Crystal record: Ti2VW3N6 (Imm2)

This crystal was modelled from VWN2 (Imm2; itself made from WN by substitution) by replacing 66.7% of the V by Ti in an ordered pattern.

How was it computed?
Structure relaxed by r2SCAN in the program VASP. Relaxed separately: PBE (Quantum ESPRESSO) and the machine-learned potential MACE-MPA-0.

Computing times, on virtual CPUs of a shared server
Method | k-points | One run
r2SCAN (VASP) | 7×7×7 | not given
PBE (Quantum ESPRESSO) | 7×7×7 | 2.7 min on 8 CPUs
LAK (VASP) | 7×7×7 | not given
MACE-MPA-0 | n/a | under 1 s on 1 CPU
One run is the wall time to compute the 12-atom cell from scratch, at fixed geometry with those k-points, plus any analysis of its bands, orbitals and charges, which differs between methods.

The density of states is a broadened average over interpolated bands, and can be 20% or more from the value at the Fermi level itself. The orbitals' densities at the program's own Fermi level add up to more than the r2SCAN density of states. Two such values in three are over 10% too low, and some by half.

Where are the atoms?
{"space_group": "Imm2 (No. 44)", "abc_angstrom": [5.541, 8.523, 4.928], "angles": [90, 90, 90], "sites": [["N", "8e", 0.2493, 0.166, 0.166], ["N", "4c", 0.2543, 0, 0.669], ["V", "2b", 0, 0.5, 0.4953], ["Ti", "4d", 0, 0.168, 0.4979], ["W", "2a", 0, 0, 0.0033], ["W", "4d", 0, 0.3343, 0.0017]]}

What does the calculation predict?
Method | Formation energy (eV/atom) | Volume per atom (Å³) | Bulk modulus (GPa) | Density of states within 0.4 eV of E_F (states/eV per atom)
r2SCAN | −1.126 | 9.70 | n/a | 0.20
PBE | −0.961 | 9.77 | n/a | 0.22
MACE-MPA-0 | −0.823 | 9.60 | 361 | n/a

It has no band gap in r2SCAN, and the states at the Fermi level are mainly W d, V d and Ti d.

What is known of its stability?
At 0 K, MACE-MPA-0 finds no imaginary vibration in a supercell of 24 atoms. Its r2SCAN energy of mixing from VWN2 and TiWN2 in the Imm2 structure is −6 meV/atom.